Relaxed structures: Ge2BiSbTe5

In Ge2BiSbTe5, every Sb atom was replaced by Ga, As or In. Each began in the structure of Ge2BiSbTe5, and the atoms and the lattice relaxed within its symmetry.

Ge2BiSbTe5 (Cm), relaxed in SG4 (VASP):
{"group": "Cm", "cell": {"a": 13.371, "b": 6.019, "c": 9.408, "beta": 134.64}, "sites": [["Bi", "2a", 0.1892, 0.5, 0.8053], ["Ge", "2a", 0.0868, 0, 0.3649], ["Ge", "2a", 0.4882, 0, 0.9831], ["Sb", "2a", 0.3197, 0, 0.2134], ["Te", "2a", 0.0029, 0, 0.0017], ["Te", "2a", 0.1086, 0.5, 0.3989], ["Te", "2a", 0.2077, 0, 0.8022], ["Te", "2a", 0.3098, 0.5, 0.2305], ["Te", "2a", 0.387, 0, 0.6001]]}

Ge2BiSbTe5 (Cm), relaxed in HSE06 (our DFT code):
{"group": "Cm", "cell": {"a": 13.675, "b": 6.083, "c": 9.665, "beta": 133.59}, "sites": [["Bi", "2a", 0.1747, 0.5, 0.7855], ["Ge", "2a", 0.0753, 0, 0.3532], ["Ge", "2a", 0.4891, 0, 0.9731], ["Sb", "2a", 0.3174, 0, 0.2048], ["Te", "2a", 0.0096, 0, 0.0183], ["Te", "2a", 0.1004, 0.5, 0.4023], ["Te", "2a", 0.2254, 0, 0.8286], ["Te", "2a", 0.3112, 0.5, 0.2178], ["Te", "2a", 0.3969, 0, 0.6165]]}

Ge2BiGaTe5 (Cm), unstable to distortion according to a learned potential, relaxed in r2SCAN (our DFT code):
{"group": "Cm", "cell": {"a": 13.195, "b": 6.094, "c": 9.827, "beta": 131.53}, "sites": [["Bi", "2a", 0.3929, 0.5, 0.2167], ["Ga", "2a", 0.1364, 0, 0.8434], ["Ge", "2a", 0.0178, 0.5, 0.0177], ["Ge", "2a", 0.2193, 0.5, 0.6376], ["Te", "2a", 0.1158, 0.5, 0.8066], ["Te", "2a", 0.1752, 0, 0.6107], ["Te", "2a", 0.26, 0.5, 0.3593], ["Te", "2a", 0.3926, 0, 0.1639], ["Te", "2a", 0.49, 0.5, 0.9441]]}

Ge2BiGaTe5 (Cm), unstable to distortion according to a learned potential, relaxed in PBEsol (our DFT code):
{"group": "Cm", "cell": {"a": 13.056, "b": 5.976, "c": 9.542, "beta": 133.14}, "sites": [["Bi", "2a", 0.3896, 0.5, 0.2077], ["Ga", "2a", 0.1252, 0, 0.8295], ["Ge", "2a", 0.02, 0.5, 0.0188], ["Ge", "2a", 0.2167, 0.5, 0.631], ["Te", "2a", 0.093, 0.5, 0.7811], ["Te", "2a", 0.1855, 0, 0.611], ["Te", "2a", 0.2747, 0.5, 0.3829], ["Te", "2a", 0.3983, 0, 0.1726], ["Te", "2a", 0.4972, 0.5, 0.9654]]}

Ge2BiGaTe5 (Cm), unstable to distortion according to a learned potential, relaxed in SG4 (VASP):
{"group": "Cm", "cell": {"a": 12.808, "b": 5.946, "c": 9.158, "beta": 133.25}, "sites": [["Bi", "2a", 0.1931, 0.5, 0.8065], ["Ga", "2a", 0.3167, 0, 0.2147], ["Ge", "2a", 0.0841, 0, 0.365], ["Ge", "2a", 0.4895, 0, 0.9793], ["Te", "2a", 0.023, 0, 0.0099], ["Te", "2a", 0.0954, 0.5, 0.3884], ["Te", "2a", 0.2071, 0, 0.8143], ["Te", "2a", 0.3067, 0.5, 0.23], ["Te", "2a", 0.3843, 0, 0.5918]]}

Ge2BiGaTe5 (Cm), unstable to distortion according to a learned potential, relaxed in HSE06 (our DFT code):
{"group": "Cm", "cell": {"a": 13.153, "b": 6.101, "c": 9.849, "beta": 131.35}, "sites": [["Bi", "2a", 0.3939, 0.5, 0.2178], ["Ga", "2a", 0.1388, 0, 0.8484], ["Ge", "2a", 0.0134, 0.5, 0.0123], ["Ge", "2a", 0.2179, 0.5, 0.6351], ["Te", "2a", 0.1238, 0.5, 0.8152], ["Te", "2a", 0.1736, 0, 0.6142], ["Te", "2a", 0.2563, 0.5, 0.3518], ["Te", "2a", 0.3946, 0, 0.1657], ["Te", "2a", 0.4878, 0.5, 0.9395]]}

Ge2BiAsTe5 (Cm), unstable to distortion according to a learned potential, relaxed in PBEsol (our DFT code):
{"group": "Cm", "cell": {"a": 13.274, "b": 5.971, "c": 9.351, "beta": 134.5}, "sites": [["As", "2a", 0.3248, 0, 0.2079], ["Bi", "2a", 0.1934, 0.5, 0.8112], ["Ge", "2a", 0.0873, 0, 0.3639], ["Ge", "2a", 0.4886, 0, 0.9733], ["Te", "2a", 0.0082, 0, 0.0065], ["Te", "2a", 0.0943, 0.5, 0.3903], ["Te", "2a", 0.2103, 0, 0.8228], ["Te", "2a", 0.3088, 0.5, 0.2302], ["Te", "2a", 0.3844, 0, 0.5939]]}

Ge2BiAsTe5 (Cm), unstable to distortion according to a learned potential, relaxed in SG4 (VASP):
{"group": "Cm", "cell": {"a": 13.158, "b": 5.935, "c": 9.237, "beta": 134.44}, "sites": [["As", "2a", 0.3238, 0, 0.2111], ["Bi", "2a", 0.198, 0.5, 0.818], ["Ge", "2a", 0.0884, 0, 0.3656], ["Ge", "2a", 0.4883, 0, 0.9761], ["Te", "2a", 0.0086, 0, 0.0015], ["Te", "2a", 0.0945, 0.5, 0.3885], ["Te", "2a", 0.2057, 0, 0.8146], ["Te", "2a", 0.3094, 0.5, 0.2364], ["Te", "2a", 0.3832, 0, 0.5883]]}

Ge2BiAsTe5 (Cm), unstable to distortion according to a learned potential, relaxed in HSE06 (our DFT code):
{"group": "Cm", "cell": {"a": 13.656, "b": 5.973, "c": 9.682, "beta": 134.01}, "sites": [["As", "2a", 0.3277, 0, 0.1994], ["Bi", "2a", 0.172, 0.5, 0.7914], ["Ge", "2a", 0.0767, 0, 0.3481], ["Ge", "2a", 0.493, 0, 0.9743], ["Te", "2a", 0.0098, 0, 0.017], ["Te", "2a", 0.0905, 0.5, 0.3955], ["Te", "2a", 0.2306, 0, 0.8454], ["Te", "2a", 0.3098, 0.5, 0.2159], ["Te", "2a", 0.39, 0, 0.613]]}

Ge2BiInTe5 (Cm), unstable to distortion according to a learned potential, relaxed in r2SCAN (our DFT code):
{"group": "Cm", "cell": {"a": 13.469, "b": 6.111, "c": 9.88, "beta": 132.93}, "sites": [["Bi", "2a", 0.3929, 0.5, 0.2181], ["Ge", "2a", 0.0221, 0.5, 0.0285], ["Ge", "2a", 0.2178, 0.5, 0.6384], ["In", "2a", 0.1201, 0, 0.8227], ["Te", "2a", 0.1021, 0.5, 0.7875], ["Te", "2a", 0.1829, 0, 0.5976], ["Te", "2a", 0.272, 0.5, 0.3723], ["Te", "2a", 0.4022, 0, 0.174], ["Te", "2a", 0.488, 0.5, 0.9608]]}

Ge2BiInTe5 (Cm), unstable to distortion according to a learned potential, relaxed in PBEsol (our DFT code):
{"group": "Cm", "cell": {"a": 13.221, "b": 6.029, "c": 9.468, "beta": 133.56}, "sites": [["Bi", "2a", 0.1815, 0.5, 0.7927], ["Ge", "2a", 0.0829, 0, 0.3653], ["Ge", "2a", 0.4931, 0, 0.9795], ["In", "2a", 0.3082, 0, 0.2046], ["Te", "2a", 0.0161, 0, 0.0153], ["Te", "2a", 0.0976, 0.5, 0.3972], ["Te", "2a", 0.2194, 0, 0.8161], ["Te", "2a", 0.3115, 0.5, 0.2231], ["Te", "2a", 0.3898, 0, 0.6062]]}

Ge2BiInTe5 (Cm), unstable to distortion according to a learned potential, relaxed in SG4 (VASP):
{"group": "Cm", "cell": {"a": 13.143, "b": 5.996, "c": 9.357, "beta": 133.9}, "sites": [["Bi", "2a", 0.1852, 0.5, 0.7999], ["Ge", "2a", 0.0835, 0, 0.3641], ["Ge", "2a", 0.4929, 0, 0.9849], ["In", "2a", 0.313, 0, 0.2104], ["Te", "2a", 0.0124, 0, 0.0057], ["Te", "2a", 0.104, 0.5, 0.3985], ["Te", "2a", 0.2127, 0, 0.8074], ["Te", "2a", 0.3094, 0.5, 0.2275], ["Te", "2a", 0.3867, 0, 0.6015]]}

Ge2BiInTe5 (Cm), unstable to distortion according to a learned potential, relaxed in HSE06 (our DFT code):
{"group": "Cm", "cell": {"a": 13.438, "b": 6.105, "c": 9.845, "beta": 132.92}, "sites": [["Bi", "2a", 0.3935, 0.5, 0.2177], ["Ge", "2a", 0.0192, 0.5, 0.0241], ["Ge", "2a", 0.216, 0.5, 0.6345], ["In", "2a", 0.1235, 0, 0.8299], ["Te", "2a", 0.1047, 0.5, 0.7897], ["Te", "2a", 0.1811, 0, 0.6001], ["Te", "2a", 0.2704, 0.5, 0.3678], ["Te", "2a", 0.4057, 0, 0.1781], ["Te", "2a", 0.4858, 0.5, 0.9582]]}

Ge2BiGaTe5 (Cm), held on the lattice of Ge2BiSbTe5, relaxed in r2SCAN (our DFT code):
{"group": "Cm", "cell": {"a": 13.715, "b": 6.132, "c": 9.688, "beta": 133.73}, "sites": [["Bi", "2a", 0.1741, 0.5, 0.7887], ["Ga", "2a", 0.2904, 0, 0.1606], ["Ge", "2a", 0.0008, 0.5, 0.9837], ["Ge", "2a", 0.0796, 0, 0.3626], ["Te", "2a", 0.0408, 0, 0.0397], ["Te", "2a", 0.0589, 0.5, 0.3837], ["Te", "2a", 0.2333, 0, 0.8306], ["Te", "2a", 0.3204, 0.5, 0.2221], ["Te", "2a", 0.4018, 0, 0.6284]]}

Ge2BiGaTe5 (Cm), held on the lattice of Ge2BiSbTe5, relaxed in PBEsol (our DFT code):
{"group": "Cm", "cell": {"a": 13.466, "b": 6.052, "c": 9.49, "beta": 134.5}, "sites": [["Bi", "2a", 0.181, 0.5, 0.7962], ["Ga", "2a", 0.2933, 0, 0.1743], ["Ge", "2a", 0.0028, 0.5, 0.9842], ["Ge", "2a", 0.0849, 0, 0.3686], ["Te", "2a", 0.0279, 0, 0.0236], ["Te", "2a", 0.0678, 0.5, 0.3837], ["Te", "2a", 0.2299, 0, 0.8261], ["Te", "2a", 0.3191, 0.5, 0.2325], ["Te", "2a", 0.3932, 0, 0.6109]]}

Ge2BiGaTe5 (Cm), held on the lattice of Ge2BiSbTe5, relaxed in SG4 (VASP):
{"group": "Cm", "cell": {"a": 13.372, "b": 6.019, "c": 9.41, "beta": 134.65}, "sites": [["Bi", "2a", 0.1839, 0.5, 0.8], ["Ga", "2a", 0.2986, 0, 0.1869], ["Ge", "2a", 0.0016, 0.5, 0.9831], ["Ge", "2a", 0.0844, 0, 0.3677], ["Te", "2a", 0.024, 0, 0.0165], ["Te", "2a", 0.0741, 0.5, 0.3844], ["Te", "2a", 0.2274, 0, 0.8247], ["Te", "2a", 0.3169, 0.5, 0.235], ["Te", "2a", 0.389, 0, 0.6017]]}

Ge2BiGaTe5 (Cm), held on the lattice of Ge2BiSbTe5, relaxed in HSE06 (our DFT code):
{"group": "Cm", "cell": {"a": 13.676, "b": 6.084, "c": 9.664, "beta": 133.53}, "sites": [["Bi", "2a", 0.1736, 0.5, 0.7871], ["Ga", "2a", 0.2881, 0, 0.1582], ["Ge", "2a", 0.0023, 0.5, 0.9863], ["Ge", "2a", 0.0804, 0, 0.3652], ["Te", "2a", 0.0418, 0, 0.0422], ["Te", "2a", 0.0552, 0.5, 0.381], ["Te", "2a", 0.2352, 0, 0.8309], ["Te", "2a", 0.3199, 0.5, 0.2184], ["Te", "2a", 0.4034, 0, 0.6306]]}
